Relaxed structures: CoTe

Biaxial strain was applied to CoTe in the (0001) plane. Positive strain is tensile. The atoms and the rest of the lattice relaxed, so that the only stress is the imposed one.

CoTe (P63/mmc), relaxed in PBE:
{"group": "P6_3/mmc", "cell": {"a": 3.911, "c": 5.299}, "sites": [["Co", "2a", 0, 0, 0], ["Te", "2c", "1/3", "2/3", 0.25]]}

CoTe (P63/mmc), -1.5% biaxial strain in the (0001) plane, relaxed in PBE:
{"group": "P6_3/mmc", "cell": {"a": 3.852, "c": 5.367}, "sites": [["Co", "2a", 0, 0, 0], ["Te", "2c", "1/3", "2/3", 0.25]]}

CoTe (P63/mmc), -0.75% biaxial strain in the (0001) plane, relaxed in PBE:
{"group": "P6_3/mmc", "cell": {"a": 3.882, "c": 5.332}, "sites": [["Co", "2a", 0, 0, 0], ["Te", "2c", "1/3", "2/3", 0.25]]}

CoTe (P63/mmc), +0.75% biaxial strain in the (0001) plane, relaxed in PBE:
{"group": "P6_3/mmc", "cell": {"a": 3.94, "c": 5.269}, "sites": [["Co", "2a", 0, 0, 0], ["Te", "2c", "1/3", "2/3", 0.25]]}

CoTe (P63/mmc), +1.5% biaxial strain in the (0001) plane, relaxed in PBE:
{"group": "P6_3/mmc", "cell": {"a": 3.97, "c": 5.24}, "sites": [["Co", "2a", 0, 0, 0], ["Te", "2c", "1/3", "2/3", 0.25]]}

CoTe (P63/mmc), +1.5% biaxial strain in the (0001) plane, other dimensions held, relaxed in PBE:
{"group": "P6_3/mmc", "cell": {"a": 3.97, "c": 5.299}, "sites": [["Co", "2a", 0, 0, 0], ["Te", "2c", "1/3", "2/3", 0.25]]}
